Relaxed structures: Mg4ScRh5

In Mg4ScRh5, one Mg atom in 16 (next to 5 Mg, 8 Rh and 1 Sc) was replaced by Al or Ca. All runs used one cell of 40 atoms, in which the atoms and the lattice relaxed.

Mg4ScRh5 (P4/mmm), relaxed in HSE06:
{"group": "P4/mmm", "cell": {"a": 3.124, "c": 15.415}, "sites": [["Mg", "2g", 0, 0, 0.2053], ["Mg", "2g", 0, 0, 0.4011], ["Rh", "1d", 0.5, 0.5, 0.5], ["Rh", "2h", 0.5, 0.5, 0.1017], ["Rh", "2h", 0.5, 0.5, 0.3015], ["Sc", "1a", 0, 0, 0]]}

Al substituting for Mg (next to 5 Mg, 8 Rh and 1 Sc) in Mg4ScRh5 (P4/mmm), 1 in 16, relaxed in r2SCAN:
{"group": "I4mm", "cell": {"a": 6.247, "c": 30.803}, "sites": [["Al", "2a", 0, 0, 0.1031], ["Mg", "2a", 0, 0, 0.2011], ["Mg", "2a", 0, 0, 0.2992], ["Mg", "2a", 0, 0, 0.3976], ["Mg", "2a", 0, 0, 0.6028], ["Mg", "2a", 0, 0, 0.6991], ["Mg", "2a", 0, 0, 0.7994], ["Mg", "2a", 0, 0, 0.8977], ["Mg", "4b", 0, 0.5, 0.1024], ["Mg", "4b", 0, 0.5, 0.1999], ["Mg", "4b", 0, 0.5, 0.2993], ["Mg", "4b", 0, 0.5, 0.3976], ["Rh", "8c", 0.2431, 0.2431, 0.1493], ["Rh", "8c", 0.2454, 0.2454, 0.0523], ["Rh", "8c", 0.2488, 0.2488, 0.7496], ["Rh", "8c", 0.2497, 0.2497, 0.4496], ["Rh", "8c", 0.2499, 0.2499, 0.3493], ["Sc", "2a", 0, 0, 0.0004], ["Sc", "2a", 0, 0, 0.5005], ["Sc", "4b", 0, 0.5, 0.0004]]}

Al substituting for Mg (next to 5 Mg, 8 Rh and 1 Sc) in Mg4ScRh5 (P4/mmm), 1 in 16, relaxed in PBEsol:
{"group": "I4mm", "cell": {"a": 6.224, "c": 30.683}, "sites": [["Al", "2a", 0, 0, 0.1028], ["Mg", "2a", 0, 0, 0.2012], ["Mg", "2a", 0, 0, 0.2992], ["Mg", "2a", 0, 0, 0.3979], ["Mg", "2a", 0, 0, 0.6026], ["Mg", "2a", 0, 0, 0.6989], ["Mg", "2a", 0, 0, 0.7996], ["Mg", "2a", 0, 0, 0.8979], ["Mg", "4b", 0, 0.5, 0.1022], ["Mg", "4b", 0, 0.5, 0.1998], ["Mg", "4b", 0, 0.5, 0.2993], ["Mg", "4b", 0, 0.5, 0.3979], ["Rh", "8c", 0.2428, 0.2428, 0.1491], ["Rh", "8c", 0.2453, 0.2453, 0.052], ["Rh", "8c", 0.2484, 0.2484, 0.7496], ["Rh", "8c", 0.2496, 0.2496, 0.4499], ["Rh", "8c", 0.2498, 0.2498, 0.3495], ["Sc", "2a", 0, 0, 0.0003], ["Sc", "2a", 0, 0, 0.5006], ["Sc", "4b", 0, 0.5, 0.0004]]}

Al substituting for Mg (next to 5 Mg, 8 Rh and 1 Sc) in Mg4ScRh5 (P4/mmm), 1 in 16, relaxed in HSE06:
{"group": "I4mm", "cell": {"a": 6.235, "c": 30.77}, "sites": [["Al", "2a", 0, 0, 0.1034], ["Mg", "2a", 0, 0, 0.201], ["Mg", "2a", 0, 0, 0.2992], ["Mg", "2a", 0, 0, 0.3976], ["Mg", "2a", 0, 0, 0.6029], ["Mg", "2a", 0, 0, 0.6991], ["Mg", "2a", 0, 0, 0.7994], ["Mg", "2a", 0, 0, 0.8976], ["Mg", "4b", 0, 0.5, 0.1025], ["Mg", "4b", 0, 0.5, 0.1998], ["Mg", "4b", 0, 0.5, 0.2993], ["Mg", "4b", 0, 0.5, 0.3976], ["Rh", "8c", 0.243, 0.243, 0.1491], ["Rh", "8c", 0.2452, 0.2452, 0.0522], ["Rh", "8c", 0.2489, 0.2489, 0.7495], ["Rh", "8c", 0.2497, 0.2497, 0.4497], ["Rh", "8c", 0.2499, 0.2499, 0.3494], ["Sc", "2a", 0, 0, 0.0004], ["Sc", "2a", 0, 0, 0.5006], ["Sc", "4b", 0, 0.5, 0.0004]]}

Ca substituting for Mg (next to 5 Mg, 8 Rh and 1 Sc) in Mg4ScRh5 (P4/mmm), 1 in 16, relaxed in r2SCAN:
{"group": "I4mm", "cell": {"a": 6.285, "c": 31.074}, "sites": [["Ca", "2a", 0, 0, 0.1032], ["Mg", "2a", 0, 0, 0.202], ["Mg", "2a", 0, 0, 0.3001], ["Mg", "2a", 0, 0, 0.3968], ["Mg", "2a", 0, 0, 0.6018], ["Mg", "2a", 0, 0, 0.7035], ["Mg", "2a", 0, 0, 0.7999], ["Mg", "2a", 0, 0, 0.8967], ["Mg", "4b", 0, 0.5, 0.1027], ["Mg", "4b", 0, 0.5, 0.202], ["Mg", "4b", 0, 0.5, 0.2999], ["Mg", "4b", 0, 0.5, 0.3969], ["Rh", "8c", 0.2409, 0.2409, 0.6532], ["Rh", "8c", 0.2449, 0.2449, 0.5486], ["Rh", "8c", 0.2489, 0.2489, 0.2511], ["Rh", "8c", 0.25, 0.25, 0.8491], ["Rh", "8c", 0.25, 0.25, 0.9479], ["Sc", "2a", 0, 0, 0.4984], ["Sc", "2a", 0, 0, 0.9977], ["Sc", "4b", 0, 0.5, 0.4987]]}

Ca substituting for Mg (next to 5 Mg, 8 Rh and 1 Sc) in Mg4ScRh5 (P4/mmm), 1 in 16, relaxed in PBEsol:
{"group": "I4mm", "cell": {"a": 6.258, "c": 30.953}, "sites": [["Ca", "2a", 0, 0, 0.1031], ["Mg", "2a", 0, 0, 0.2015], ["Mg", "2a", 0, 0, 0.3002], ["Mg", "2a", 0, 0, 0.3971], ["Mg", "2a", 0, 0, 0.6015], ["Mg", "2a", 0, 0, 0.7036], ["Mg", "2a", 0, 0, 0.7999], ["Mg", "2a", 0, 0, 0.897], ["Mg", "4b", 0, 0.5, 0.1024], ["Mg", "4b", 0, 0.5, 0.2019], ["Mg", "4b", 0, 0.5, 0.3], ["Mg", "4b", 0, 0.5, 0.3971], ["Rh", "8c", 0.2408, 0.2408, 0.653], ["Rh", "8c", 0.2453, 0.2453, 0.5483], ["Rh", "8c", 0.2485, 0.2485, 0.251], ["Rh", "8c", 0.2498, 0.2498, 0.8493], ["Rh", "8c", 0.2499, 0.2499, 0.9483], ["Sc", "2a", 0, 0, 0.4983], ["Sc", "2a", 0, 0, 0.9978], ["Sc", "4b", 0, 0.5, 0.4987]]}

Ca substituting for Mg (next to 5 Mg, 8 Rh and 1 Sc) in Mg4ScRh5 (P4/mmm), 1 in 16, relaxed in HSE06:
{"group": "I4mm", "cell": {"a": 6.275, "c": 31.05}, "sites": [["Ca", "2a", 0, 0, 0.1033], ["Mg", "2a", 0, 0, 0.202], ["Mg", "2a", 0, 0, 0.3001], ["Mg", "2a", 0, 0, 0.3967], ["Mg", "2a", 0, 0, 0.6019], ["Mg", "2a", 0, 0, 0.7035], ["Mg", "2a", 0, 0, 0.8], ["Mg", "2a", 0, 0, 0.8966], ["Mg", "4b", 0, 0.5, 0.1028], ["Mg", "4b", 0, 0.5, 0.202], ["Mg", "4b", 0, 0.5, 0.3], ["Mg", "4b", 0, 0.5, 0.3968], ["Rh", "8c", 0.241, 0.241, 0.6532], ["Rh", "8c", 0.2446, 0.2446, 0.5484], ["Rh", "8c", 0.2492, 0.2492, 0.2511], ["Rh", "8c", 0.2499, 0.2499, 0.3492], ["Rh", "8c", 0.2499, 0.2499, 0.948], ["Sc", "2a", 0, 0, 0.4982], ["Sc", "2a", 0, 0, 0.9977], ["Sc", "4b", 0, 0.5, 0.4986]]}
